Relaxed structures: RbSbO2

In RbSbO2, every Rb atom was replaced by Na or Cs. Each began in the structure of RbSbO2, and the atoms and the lattice relaxed within its symmetry.

RbSbO2 (C2/c), relaxed in r2SCAN (VASP):
{"group": "C2/c", "cell": {"a": 7.998, "b": 9.012, "c": 5.586, "beta": 123.27}, "sites": [["O", "8f", 0.1754, 0.4527, 0.709], ["Rb", "4e", 0, 0.1415, 0.75], ["Sb", "4e", 0, 0.4102, 0.25]]}

NaSbO2 (C2/c), relaxed in r2SCAN (VASP):
{"group": "C2/c", "cell": {"a": 7.514, "b": 7.53, "c": 5.543, "beta": 128.72}, "sites": [["Na", "4e", 0, 0.1228, 0.75], ["O", "8f", 0.1997, 0.4428, 0.7458], ["Sb", "4e", 0, 0.3882, 0.25]]}

CsSbO2 (C2/c), relaxed in r2SCAN (VASP):
{"group": "C2/c", "cell": {"a": 8.117, "b": 10.006, "c": 5.573, "beta": 121.7}, "sites": [["Cs", "4e", 0, 0.148, 0.75], ["O", "8f", 0.1704, 0.4576, 0.7002], ["Sb", "4e", 0, 0.4199, 0.25]]}

CsSbO2 (C2/c), held on the lattice of RbSbO2, relaxed in r2SCAN (VASP):
{"group": "C2/c", "cell": {"a": 7.998, "b": 9.014, "c": 5.586, "beta": 123.27}, "sites": [["Cs", "4e", 0, 0.147, 0.75], ["O", "8f", 0.174, 0.4555, 0.7028], ["Sb", "4e", 0, 0.4094, 0.25]]}

CsSbO2 (C2/c), held on the lattice of RbSbO2, relaxed in PBEsol (VASP):
{"group": "C2/c", "cell": {"a": 7.969, "b": 8.911, "c": 5.603, "beta": 123.6}, "sites": [["Cs", "4e", 0, 0.1481, 0.75], ["O", "8f", 0.1775, 0.4552, 0.7045], ["Sb", "4e", 0, 0.4081, 0.25]]}
